Relaxed structures: La2SnO5

In La2SnO5, one O atom in 20 (next to 4 La) was replaced by H, P or S. All runs used one cell of 32 atoms, in which the atoms and the lattice relaxed.

La2SnO5 (Pbam), relaxed in r2SCAN0:
{"group": "Pbam", "cell": {"a": 6.575, "b": 9.669, "c": 3.371}, "sites": [["La", "4g", 0.0582, 0.332, 0], ["O", "2d", 0, 0.5, 0.5], ["O", "4g", 0.1675, 0.073, 0], ["O", "4h", 0.1452, 0.8123, 0.5], ["Sn", "2b", 0, 0, 0.5]]}

H substituting for O (next to 4 La) in La2SnO5 (Pbam), 1 in 20, relaxed in r2SCAN:
{"group": "C2/m", "cell": {"a": 13.068, "b": 6.835, "c": 9.743, "beta": 90.4}, "sites": [["H", "2c", 0, 0, 0.5], ["La", "8j", 0.0286, 0.2537, 0.3294], ["La", "8j", 0.2228, 0.2496, 0.8319], ["O", "2d", 0, 0.5, 0.5], ["O", "4i", 0.0729, 0, 0.8091], ["O", "4i", 0.0731, 0.5, 0.8097], ["O", "4i", 0.1728, 0, 0.3119], ["O", "4i", 0.1728, 0.5, 0.3081], ["O", "4i", 0.2496, 0, 0.0002], ["O", "8j", 0.0842, 0.2506, 0.0755], ["O", "8j", 0.1619, 0.2433, 0.571], ["Sn", "2a", 0, 0, 0], ["Sn", "2b", 0, 0.5, 0], ["Sn", "4i", 0.2468, 0.5, 0.5006]]}

H substituting for O (next to 4 La) in La2SnO5 (Pbam), 1 in 20, relaxed in PBEsol:
{"group": "C2/m", "cell": {"a": 12.916, "b": 6.837, "c": 9.677, "beta": 90.41}, "sites": [["H", "2c", 0, 0, 0.5], ["La", "8j", 0.0283, 0.2537, 0.3299], ["La", "8j", 0.2228, 0.2496, 0.8321], ["O", "2d", 0, 0.5, 0.5], ["O", "4i", 0.0742, 0, 0.8054], ["O", "4i", 0.0746, 0.5, 0.8064], ["O", "4i", 0.1723, 0, 0.3099], ["O", "4i", 0.1724, 0.5, 0.3056], ["O", "4i", 0.2494, 0, 0.0002], ["O", "8j", 0.0855, 0.2508, 0.0766], ["O", "8j", 0.1602, 0.2429, 0.5707], ["Sn", "2a", 0, 0, 0], ["Sn", "2b", 0, 0.5, 0], ["Sn", "4i", 0.2464, 0.5, 0.5007]]}

H substituting for O (next to 4 La) in La2SnO5 (Pbam), 1 in 20, relaxed in r2SCAN+rVV10:
{"group": "C2/m", "cell": {"a": 13.003, "b": 6.823, "c": 9.708, "beta": 90.37}, "sites": [["H", "2c", 0, 0, 0.5], ["La", "8j", 0.0288, 0.2534, 0.3296], ["La", "8j", 0.2224, 0.2496, 0.832], ["O", "2d", 0, 0.5, 0.5], ["O", "4i", 0.0728, 0, 0.8086], ["O", "4i", 0.0731, 0.5, 0.8091], ["O", "4i", 0.173, 0.5, 0.3077], ["O", "4i", 0.1731, 0, 0.3115], ["O", "4i", 0.2496, 0, 0.0002], ["O", "8j", 0.0847, 0.2505, 0.075], ["O", "8j", 0.1614, 0.243, 0.5704], ["Sn", "2a", 0, 0, 0], ["Sn", "2b", 0, 0.5, 0], ["Sn", "4i", 0.2465, 0.5, 0.5007]]}

H substituting for O (next to 4 La) in La2SnO5 (Pbam), 1 in 20, relaxed in HSE06:
{"group": "C2/m", "cell": {"a": 13.054, "b": 6.789, "c": 9.732, "beta": 90.52}, "sites": [["H", "2c", 0, 0, 0.5], ["La", "8j", 0.0281, 0.2541, 0.3287], ["La", "8j", 0.2235, 0.2496, 0.8315], ["O", "2d", 0, 0.5, 0.5], ["O", "4i", 0.0731, 0, 0.8098], ["O", "4i", 0.0738, 0.5, 0.8106], ["O", "4i", 0.1726, 0.5, 0.3094], ["O", "4i", 0.1726, 0, 0.3131], ["O", "4i", 0.2495, 0, 0.0002], ["O", "8j", 0.0833, 0.2508, 0.0767], ["O", "8j", 0.1629, 0.2438, 0.5714], ["Sn", "2a", 0, 0, 0], ["Sn", "2b", 0, 0.5, 0], ["Sn", "4i", 0.247, 0.5, 0.5006]]}

P substituting for O (next to 4 La) in La2SnO5 (Pbam), 1 in 20, spin-polarized, relaxed in r2SCAN:
{"group": "C2/m", "cell": {"a": 13.453, "b": 6.893, "c": 9.799, "beta": 90.59}, "sites": [["La", "8j", 0.0393, 0.2705, 0.3181], ["La", "8j", 0.2148, 0.2499, 0.8339], ["O", "2d", 0, 0.5, 0.5], ["O", "4i", 0.0669, 0, 0.8142], ["O", "4i", 0.0728, 0.5, 0.8149], ["O", "4i", 0.1832, 0, 0.3038], ["O", "4i", 0.1854, 0.5, 0.3085], ["O", "4i", 0.2483, 0, 0.9996], ["O", "8j", 0.0858, 0.2543, 0.0674], ["O", "8j", 0.1673, 0.2498, 0.571], ["P", "2c", 0, 0, 0.5], ["Sn", "2a", 0, 0, 0], ["Sn", "2b", 0, 0.5, 0], ["Sn", "4i", 0.2487, 0, 0.497]]}

P substituting for O (next to 4 La) in La2SnO5 (Pbam), 1 in 20, spin-polarized, relaxed in PBEsol:
{"group": "C2/m", "cell": {"a": 13.244, "b": 6.877, "c": 9.76, "beta": 90.59}, "sites": [["La", "8j", 0.0379, 0.2709, 0.3184], ["La", "8j", 0.2161, 0.2498, 0.8344], ["O", "2d", 0, 0.5, 0.5], ["O", "4i", 0.0675, 0, 0.8119], ["O", "4i", 0.0747, 0.5, 0.8134], ["O", "4i", 0.182, 0, 0.3015], ["O", "4i", 0.1847, 0.5, 0.3068], ["O", "4i", 0.2479, 0, 0.9996], ["O", "8j", 0.0874, 0.2545, 0.0681], ["O", "8j", 0.1651, 0.2495, 0.5712], ["P", "2c", 0, 0, 0.5], ["Sn", "2a", 0, 0, 0], ["Sn", "2b", 0, 0.5, 0], ["Sn", "4i", 0.2481, 0, 0.4968]]}

P substituting for O (next to 4 La) in La2SnO5 (Pbam), 1 in 20, spin-polarized, relaxed in r2SCAN+rVV10:
{"group": "C2/m", "cell": {"a": 13.339, "b": 6.883, "c": 9.783, "beta": 90.58}, "sites": [["La", "8j", 0.0385, 0.2705, 0.3181], ["La", "8j", 0.2156, 0.2498, 0.834], ["O", "2d", 0, 0.5, 0.5], ["O", "4i", 0.067, 0, 0.8137], ["O", "4i", 0.0735, 0.5, 0.8149], ["O", "4i", 0.1824, 0, 0.3036], ["O", "4i", 0.1853, 0.5, 0.3084], ["O", "4i", 0.2481, 0, 0.9997], ["O", "8j", 0.0864, 0.2543, 0.0672], ["O", "8j", 0.1666, 0.2501, 0.5711], ["P", "2c", 0, 0, 0.5], ["Sn", "2a", 0, 0, 0], ["Sn", "2b", 0, 0.5, 0], ["Sn", "4i", 0.2487, 0, 0.4969]]}

P substituting for O (next to 4 La) in La2SnO5 (Pbam), 1 in 20, spin-polarized, relaxed in r2SCAN0:
{"group": "C2/m", "cell": {"a": 13.435, "b": 6.845, "c": 9.735, "beta": 90.74}, "sites": [["La", "8j", 0.0407, 0.2705, 0.3179], ["La", "8j", 0.2139, 0.2499, 0.8335], ["O", "2d", 0, 0.5, 0.5], ["O", "4i", 0.0661, 0, 0.8151], ["O", "4i", 0.0716, 0.5, 0.8156], ["O", "4i", 0.1835, 0, 0.3046], ["O", "4i", 0.186, 0.5, 0.3093], ["O", "4i", 0.2485, 0, 0.9996], ["O", "8j", 0.085, 0.2541, 0.0668], ["O", "8j", 0.1683, 0.2501, 0.5702], ["P", "2c", 0, 0, 0.5], ["Sn", "2a", 0, 0, 0], ["Sn", "2b", 0, 0.5, 0], ["Sn", "4i", 0.2488, 0, 0.4968]]}

P substituting for O (next to 4 La) in La2SnO5 (Pbam), 1 in 20, spin-polarized, relaxed in HSE06:
{"group": "C2/m", "cell": {"a": 13.48, "b": 6.864, "c": 9.754, "beta": 90.7}, "sites": [["La", "8j", 0.0403, 0.2706, 0.3178], ["La", "8j", 0.2142, 0.2499, 0.8335], ["O", "2d", 0, 0.5, 0.5], ["O", "4i", 0.0668, 0, 0.8145], ["O", "4i", 0.0721, 0.5, 0.8147], ["O", "4i", 0.1835, 0, 0.3036], ["O", "4i", 0.1852, 0.5, 0.3086], ["O", "4i", 0.2486, 0, 0.9996], ["O", "8j", 0.085, 0.2542, 0.0678], ["O", "8j", 0.1682, 0.2496, 0.5713], ["P", "2c", 0, 0, 0.5], ["Sn", "2a", 0, 0, 0], ["Sn", "2b", 0, 0.5, 0], ["Sn", "4i", 0.2485, 0, 0.4969]]}

S substituting for O (next to 4 La) in La2SnO5 (Pbam), 1 in 20, relaxed in r2SCAN:
{"group": "C2/m", "cell": {"a": 13.403, "b": 6.883, "c": 9.802, "beta": 90.5}, "sites": [["La", "8j", 0.0358, 0.2671, 0.3189], ["La", "8j", 0.2181, 0.2503, 0.8329], ["O", "2d", 0, 0.5, 0.5], ["O", "4i", 0.068, 0, 0.8143], ["O", "4i", 0.0725, 0.5, 0.8149], ["O", "4i", 0.1776, 0, 0.3048], ["O", "4i", 0.1816, 0.5, 0.3091], ["O", "4i", 0.2485, 0, 0.9998], ["O", "8j", 0.0852, 0.2539, 0.0695], ["O", "8j", 0.1703, 0.2552, 0.577], ["S", "2c", 0, 0, 0.5], ["Sn", "2a", 0, 0, 0], ["Sn", "2b", 0, 0.5, 0], ["Sn", "4i", 0.2466, 0, 0.4977]]}

S substituting for O (next to 4 La) in La2SnO5 (Pbam), 1 in 20, relaxed in PBEsol:
{"group": "C2/m", "cell": {"a": 13.205, "b": 6.865, "c": 9.763, "beta": 90.39}, "sites": [["La", "8j", 0.034, 0.2675, 0.3191], ["La", "8j", 0.2195, 0.2502, 0.8334], ["O", "2d", 0, 0.5, 0.5], ["O", "4i", 0.069, 0, 0.8122], ["O", "4i", 0.0743, 0.5, 0.8134], ["O", "4i", 0.1762, 0, 0.3028], ["O", "4i", 0.1807, 0.5, 0.3074], ["O", "4i", 0.2483, 0, 0.9997], ["O", "8j", 0.0865, 0.2539, 0.0702], ["O", "8j", 0.1688, 0.2554, 0.5782], ["S", "2c", 0, 0, 0.5], ["Sn", "2a", 0, 0, 0], ["Sn", "2b", 0, 0.5, 0], ["Sn", "4i", 0.2459, 0, 0.4977]]}

S substituting for O (next to 4 La) in La2SnO5 (Pbam), 1 in 20, relaxed in r2SCAN+rVV10:
{"group": "C2/m", "cell": {"a": 13.289, "b": 6.874, "c": 9.781, "beta": 90.47}, "sites": [["La", "8j", 0.0351, 0.2673, 0.3191], ["La", "8j", 0.2186, 0.2503, 0.8331], ["O", "2d", 0, 0.5, 0.5], ["O", "4i", 0.0681, 0, 0.8138], ["O", "4i", 0.0731, 0.5, 0.8148], ["O", "4i", 0.1772, 0, 0.3044], ["O", "4i", 0.1818, 0.5, 0.3089], ["O", "4i", 0.2483, 0, 0.9997], ["O", "8j", 0.0858, 0.2539, 0.0692], ["O", "8j", 0.1695, 0.2556, 0.5767], ["S", "2c", 0, 0, 0.5], ["Sn", "2a", 0, 0, 0], ["Sn", "2b", 0, 0.5, 0], ["Sn", "4i", 0.2464, 0, 0.4977]]}

S substituting for O (next to 4 La) in La2SnO5 (Pbam), 1 in 20, relaxed in r2SCAN0:
{"group": "C2/m", "cell": {"a": 13.362, "b": 6.834, "c": 9.745, "beta": 90.58}, "sites": [["La", "8j", 0.0365, 0.2671, 0.3187], ["La", "8j", 0.2175, 0.2503, 0.8327], ["O", "2d", 0, 0.5, 0.5], ["O", "4i", 0.0675, 0, 0.8154], ["O", "4i", 0.0718, 0.5, 0.8158], ["O", "4i", 0.178, 0, 0.3059], ["O", "4i", 0.182, 0.5, 0.3101], ["O", "4i", 0.2486, 0, 0.9998], ["O", "8j", 0.0844, 0.2539, 0.069], ["O", "8j", 0.1712, 0.2551, 0.5763], ["S", "2c", 0, 0, 0.5], ["Sn", "2a", 0, 0, 0], ["Sn", "2b", 0, 0.5, 0], ["Sn", "4i", 0.2467, 0, 0.4977]]}

S substituting for O (next to 4 La) in La2SnO5 (Pbam), 1 in 20, relaxed in HSE06:
{"group": "C2/m", "cell": {"a": 13.405, "b": 6.85, "c": 9.772, "beta": 90.51}, "sites": [["La", "8j", 0.0355, 0.267, 0.3184], ["La", "8j", 0.2185, 0.2503, 0.8326], ["O", "2d", 0, 0.5, 0.5], ["O", "4i", 0.0684, 0, 0.815], ["O", "4i", 0.0726, 0.5, 0.8151], ["O", "4i", 0.1773, 0, 0.3053], ["O", "4i", 0.1807, 0.5, 0.3096], ["O", "4i", 0.2487, 0, 0.9998], ["O", "8j", 0.0843, 0.2539, 0.0704], ["O", "8j", 0.1716, 0.2546, 0.5782], ["S", "2c", 0, 0, 0.5], ["Sn", "2a", 0, 0, 0], ["Sn", "2b", 0, 0.5, 0], ["Sn", "4i", 0.2467, 0, 0.4978]]}
